Orthorhombic VMn2Sn from first principles

The starting structure is that of Mn3Sn (P6_3/mmc), with 1/3 of the Mn replaced by V in one ordered arrangement.

We optimised the atoms and lattice with plane-wave PBE in VASP, keeping the symmetry. For comparison we relaxed it with the machine-learned potential MACE-MPA-0.

Computing times, on virtual CPUs of a shared server
Method | k-points | One run
PBE (VASP) | 8×7×7 | 3.1 min on 6 CPUs
r2SCAN (VASP) | 8×7×7 | 3.3 min on 16 CPUs
MACE-MPA-0 | n/a | under 1 s on 1 CPU
One run is the wall time to compute the 8-atom cell from scratch, at fixed geometry with those k-points, plus any analysis of its bands, orbitals and charges, which differs between methods.

The formation energy's elemental references include antiferromagnetic fcc Mn. Bulk VMn2Sn was computed with parallel spins. At its relaxed geometry under PBE, one antiparallel start ends about 20 meV per magnetic atom higher, and no other order was tried.

The crystal is orthorhombic (Ama2). Its primitive cell in extended XYZ format, in Å:
8
Lattice="4.3886 0 0 0 4.8639 2.7419 0 -4.8639 2.7419" pbc="T T T"
V 3.291 0.736 1.116
V 1.097 -0.736 1.116
Mn 3.291 3.293 2.769
Mn 3.291 0.699 4.304
Mn 1.097 -0.699 4.304
Mn 1.097 -3.293 2.769
Sn 1.097 1.574 2.778
Sn 3.291 -1.574 2.778

Property | Method and value
Formation energy (eV/atom) | MACE-MPA-0 gives 0.028
Volume per atom (Å³) | MACE-MPA-0 gives 14.97

At 0 K, MACE-MPA-0 finds it unstable against strain. In PBE it is unstable against its elements.